Computed properties of Au3In2 (C2/m)

Au3In2 was derived from Au3Cd2 (C2/m; itself made from Au by substitution) by replacing Cd by In.

How was it computed?
We optimised the atoms and lattice with plane-wave PBEsol in VASP, keeping the symmetry.

Computing times, on virtual CPUs of a shared server
Method | k-points | One run
PBEsol (VASP) | 10×10×10 | 3.5 min on 2 CPUs
r2SCAN+rVV10 (VASP) | 10×10×10 | 7.3 min on 8 CPUs
One run is the wall time to compute the 5-atom cell from scratch, at fixed geometry with those k-points, plus any analysis of its bands, orbitals and charges, which differs between methods.

The cell's proportions changed by 45% as it relaxed. The density of states is a broadened average over interpolated bands, and can be 20% or more from the value at the Fermi level itself.

Where are the atoms?
The crystal is monoclinic (C2/m). Its primitive cell in fractional coordinates:
a, b, c = 3.659, 4.984, 6.097 Å; α, β, γ = 73.97°, 107.46°, 111.53°
In 0.1891 0.1033 0.2749
In 0.8109 0.8967 0.7251
Au 0.4048 0.6981 0.1116
Au 0 0.5 0.5
Au 0.5952 0.3019 0.8884

What does the calculation predict?
Method | Formation energy (eV/atom) | Volume per atom (Å³) | Density of states at E_F (states/eV per atom)
PBEsol | −0.146 | 19.38 | 0.32

It has no band gap in PBEsol. The machine-learned potential PET-MAD-S 1.6 has no result, as it relaxes the parent to another structure.

What is known of its stability?
At 0 K, local-orbital PBEsol in the program SIESTA finds no imaginary vibration at the zone centre.